Relaxed structures: WS2

Biaxial strain was applied to WS2 in the (0001) plane. Positive strain is tensile. The atoms and the rest of the lattice relaxed, so that the only stress is the imposed one.

WS2 (P63/mmc), -0.8% biaxial strain in the (0001) plane, relaxed in PBE+D3(BJ) (VASP):
{"group": "P6_3/mmc", "cell": {"a": 3.129, "c": 12.162}, "sites": [["S", "4f", "1/3", "2/3", 0.6198], ["W", "2c", "1/3", "2/3", 0.25]]}

WS2 (P63/mmc), +0.8% biaxial strain in the (0001) plane, relaxed in PBE+D3(BJ) (VASP):
{"group": "P6_3/mmc", "cell": {"a": 3.179, "c": 12.099}, "sites": [["S", "4f", "1/3", "2/3", 0.6206], ["W", "2c", "1/3", "2/3", 0.25]]}

WS2 (P63/mmc), +1.6% biaxial strain in the (0001) plane, relaxed in PBE+D3(BJ) (VASP):
{"group": "P6_3/mmc", "cell": {"a": 3.204, "c": 12.069}, "sites": [["S", "4f", "1/3", "2/3", 0.621], ["W", "2c", "1/3", "2/3", 0.25]]}

WS2 (P63/mmc), +1.6% biaxial strain in the (0001) plane, other dimensions held, relaxed in PBE+D3(BJ) (VASP):
{"group": "P6_3/mmc", "cell": {"a": 3.204, "c": 12.13}, "sites": [["S", "4f", "1/3", "2/3", 0.6216], ["W", "2c", "1/3", "2/3", 0.25]]}
